Relaxed structures: TiGe2

Films of TiGe2 with (100) faces were cut to different thicknesses. Each has the bulk's composition, and bare surfaces. The in-plane lattice was held at the bulk's, and all atoms relaxed.

The (100) surface of TiGe2 (Fddd), 3.7 Å film, relaxed in PBE (CP2K):
9
Lattice="6.2132 0.0304 0 -0.1237 6.212 0 0 0 15.497" pbc="T T F"
Ge 1.931 1.766 6.507
Ge 4.158 4.476 6.507
Ti 0 0 6.788
Ge 4.314 1.253 7.748
Ti -0.062 3.106 7.748
Ge 1.775 4.989 7.748
Ti 3.045 3.121 8.709
Ge 1.327 1.147 8.99
Ge 4.763 5.096 8.99

The (100) surface of TiGe2 (Fddd), 6.2 Å film, relaxed in PBE (CP2K):
15
Lattice="6.2132 0.0304 0 -0.1237 6.212 0 0 0 17.9939" pbc="T T F"
Ge 1.997 2.193 6.382
Ge 4.092 4.049 6.382
Ti 0 0 6.671
Ge 4.162 1.268 7.515
Ge 1.927 4.974 7.515
Ti -0.062 3.106 7.873
Ge 1.054 1.08 8.997
Ti 3.045 3.121 8.997
Ge 5.036 5.162 8.997
Ti 3.107 0.015 10.121
Ge 4.925 2.05 10.479
Ge 1.165 4.192 10.479
Ti 0 0 11.323
Ge 2.143 2.051 11.612
Ge 3.946 4.192 11.612

The (100) surface of TiGe2 (Fddd), 7.5 Å film, relaxed in PBEsol (Quantum ESPRESSO):
18
Lattice="6.1017 0.0027 0 -0.1486 6.0999 0 0 0 19.2424" pbc="T T F"
Ge 1.951 2.151 6.478
Ge 4.002 3.952 6.478
Ti 0 0 6.688
Ge 4.055 1.228 7.538
Ge 1.898 4.875 7.538
Ti -0.074 3.05 7.83
Ge 1.01 1.02 8.969
Ge 4.943 5.082 8.969
Ti 2.977 3.051 9.083
Ti 3.051 0.001 10.16
Ge 5.018 2.032 10.273
Ge 0.935 4.07 10.273
Ti 0 0 11.413
Ge 1.972 1.825 11.704
Ge 3.981 4.277 11.704
Ti -0.074 3.05 12.555
Ge 4.077 0.902 12.765
Ge 1.876 5.201 12.765

The (100) surface of TiGe2 (Fddd), 7.5 Å film, relaxed in PBE (CP2K) (doubtful: this method may have relaxed the cell to another structure than the given one):
18
Lattice="6.2132 0.0304 0 -0.1237 6.212 0 0 0 19.2424" pbc="T T F"
Ge 1.852 1.807 6.492
Ge 4.237 4.435 6.492
Ti 0 0 6.653
Ge 4.232 1.56 6.984
Ge 1.858 4.683 6.984
Ti -0.062 3.106 7.791
Ti 3.045 3.121 8.849
Ge 1.125 1.065 9.034
Ge 4.964 5.178 9.034
Ge 5.026 2.072 10.208
Ge 1.064 4.171 10.208
Ti 3.107 0.015 10.394
Ti 0 0 11.452
Ge 1.92 1.577 12.258
Ge 4.17 4.666 12.258
Ti -0.062 3.106 12.59
Ge 4.299 1.329 12.751
Ge 1.79 4.913 12.751
